Relaxed structures: HfO2

Biaxial strain was applied to HfO2 in the (001) plane. Positive strain is tensile. The atoms and the rest of the lattice relaxed, so that the only stress is the imposed one.

HfO2 (P42/nmc), relaxed in BEEF-vdW (VASP):
{"group": "P4_2/nmc", "origin": 2, "cell": {"a": 3.596, "c": 5.272}, "sites": [["Hf", "2a", 0.25, 0.75, 0.25], ["O", "4d", 0.25, 0.25, 0.4404]]}

HfO2 (P42/nmc), -1.2% biaxial strain in the (001) plane, relaxed in r2SCAN (VASP):
{"group": "P4_2/nmc", "origin": 2, "cell": {"a": 3.518, "c": 5.202}, "sites": [["Hf", "2a", 0.25, 0.75, 0.25], ["O", "4d", 0.25, 0.25, 0.448]]}

HfO2 (P42/nmc), -1.2% biaxial strain in the (001) plane, relaxed in BEEF-vdW (VASP):
{"group": "P4_2/nmc", "origin": 2, "cell": {"a": 3.553, "c": 5.301}, "sites": [["Hf", "2a", 0.25, 0.75, 0.25], ["O", "4d", 0.25, 0.25, 0.4418]]}

HfO2 (P42/nmc), -2.4% biaxial strain in the (001) plane, relaxed in r2SCAN (VASP):
{"group": "P4_2/nmc", "origin": 2, "cell": {"a": 3.476, "c": 5.236}, "sites": [["Hf", "2a", 0.25, 0.75, 0.25], ["O", "4d", 0.25, 0.25, 0.449]]}

HfO2 (P42/nmc), -2.4% biaxial strain in the (001) plane, relaxed in BEEF-vdW (VASP):
{"group": "P4_2/nmc", "origin": 2, "cell": {"a": 3.51, "c": 5.337}, "sites": [["Hf", "2a", 0.25, 0.75, 0.25], ["O", "4d", 0.25, 0.25, 0.4427]]}

HfO2 (P42/nmc), -3.6% biaxial strain in the (001) plane, relaxed in r2SCAN (VASP):
{"group": "P4_2/nmc", "origin": 2, "cell": {"a": 3.433, "c": 5.274}, "sites": [["Hf", "2a", 0.25, 0.75, 0.25], ["O", "4d", 0.25, 0.25, 0.4496]]}

HfO2 (P42/nmc), -3.6% biaxial strain in the (001) plane, relaxed in BEEF-vdW (VASP):
{"group": "P4_2/nmc", "origin": 2, "cell": {"a": 3.467, "c": 5.379}, "sites": [["Hf", "2a", 0.25, 0.75, 0.25], ["O", "4d", 0.25, 0.25, 0.4431]]}

HfO2 (P42/nmc), -3.6% biaxial strain in the (001) plane, other dimensions held, relaxed in r2SCAN (VASP):
{"group": "P4_2/nmc", "origin": 2, "cell": {"a": 3.433, "c": 5.174}, "sites": [["Hf", "2a", 0.25, 0.75, 0.25], ["O", "4d", 0.25, 0.25, 0.4558]]}

HfO2 (P42/nmc), -3.6% biaxial strain in the (001) plane, other dimensions held, relaxed in BEEF-vdW (VASP):
{"group": "P4_2/nmc", "origin": 2, "cell": {"a": 3.467, "c": 5.272}, "sites": [["Hf", "2a", 0.25, 0.75, 0.25], ["O", "4d", 0.25, 0.25, 0.4491]]}
